Relaxed structures: LaPtGe2

Superlattices of LaPtGe2 and LaPdGe2 were built with (001) interfaces. Each has n planes of Pt and then n of Pd, and n was varied. Each stands free: its atoms and lattice relaxed, so the two kinds of layer share one in-plane lattice. The two pure crystals are given unstrained, in the same structure.

La2PdPtGe4 (Amm2), 1 + 1 superlattice, relaxed in PBEsol (VASP):
{"group": "Amm2", "cell": {"a": 4.393, "b": 4.355, "c": 17.236}, "sites": [["Ge", "2a", 0, 0, 0.4642], ["Ge", "2a", 0, 0, 0.7501], ["Ge", "2b", 0.5, 0, 0.2509], ["Ge", "2b", 0.5, 0, 0.5359], ["La", "2a", 0, 0, 0.1079], ["La", "2b", 0.5, 0, 0.891], ["Pd", "2a", 0, 0, 0.3222], ["Pt", "2b", 0.5, 0, 0.6778]]}

La2PdPtGe4 (C2/m), 2 + 2 superlattice, relaxed in PBEsol (VASP):
{"group": "C2/m", "cell": {"a": 17.243, "b": 4.348, "c": 8.793, "beta": 90.01}, "sites": [["Ge", "4i", 0.0353, 0.5, 0.1264], ["Ge", "4i", 0.036, 0.5, 0.6236], ["Ge", "4i", 0.2488, 0.5, 0.8745], ["Ge", "4i", 0.25, 0.5, 0.3755], ["La", "4i", 0.1081, 0, 0.374], ["La", "4i", 0.1084, 0, 0.8762], ["Pd", "4i", 0.1776, 0.5, 0.6251], ["Pt", "4i", 0.1776, 0.5, 0.1248]]}

LaPdGe2 (Cmcm), relaxed in PBEsol (VASP):
{"group": "Cmcm", "cell": {"a": 4.348, "b": 17.289, "c": 4.374}, "sites": [["Ge", "4c", 0, 0.2504, 0.25], ["Ge", "4c", 0, 0.4637, 0.75], ["La", "4c", 0, 0.1079, 0.75], ["Pd", "4c", 0, 0.3222, 0.75]]}
